Computed properties of MoReSn2Te8 (P3m1)

MoReSn2Te8 was built from MoReSn2S8 (P3m1; itself made from MoS2 by substitution) by replacing S by Te.

How was it computed?
The geometry is from rev-vdW-DF2 (VASP, 450 eV cutoff) under symmetry constraints.

Computing times, on virtual CPUs of a shared server
Method | k-points | One run
rev-vdW-DF2 (VASP) | 9×9×1 | 6 min on 16 CPUs
One run is the wall time to compute the 12-atom cell from scratch, at fixed geometry with those k-points, plus any analysis of its bands, orbitals and charges, which differs between methods.

A machine-learned potential finds that this structure, once disturbed, distorts and gains at least 112 meV per atom. The density of states is a broadened average over interpolated bands, and can be 20% or more from the value at the Fermi level itself. The spins were started parallel, and another order may lie lower.

Where are the atoms?
Trigonal, P3m1 (No. 156), with a = 3.671 Å, c = 28.907 Å
Te 1a (0, 0, 0.6968), 1b (1/3, 2/3, 0.8064), 1a (0, 0, 0.5435), 1b (1/3, 2/3, 0.9596), 1a (0, 0, 0.1895), 1b (1/3, 2/3, 0.3047), 1a (0, 0, 0.0729), 1b (1/3, 2/3, 0.4270)
Mo 1a (0, 0, 0.3657)
Sn 1a (0, 0, 0.8820), 1b (1/3, 2/3, 0.6205)
Re 1b (1/3, 2/3, 0.1314)

What is known of its stability?
In rev-vdW-DF2 it is unstable against its elements.

What does the calculation predict?
Formation energy (eV/atom): rev-vdW-DF2 gives 0.034
Spin moment per atom (μB): rev-vdW-DF2 gives 0.02
Volume per atom (Å³): rev-vdW-DF2 gives 28.11
Density of states within 0.4 eV of E_F (states/eV per atom): rev-vdW-DF2 gives 0.55

It has no band gap in rev-vdW-DF2, and the states at the Fermi level are mainly Te p and Re d.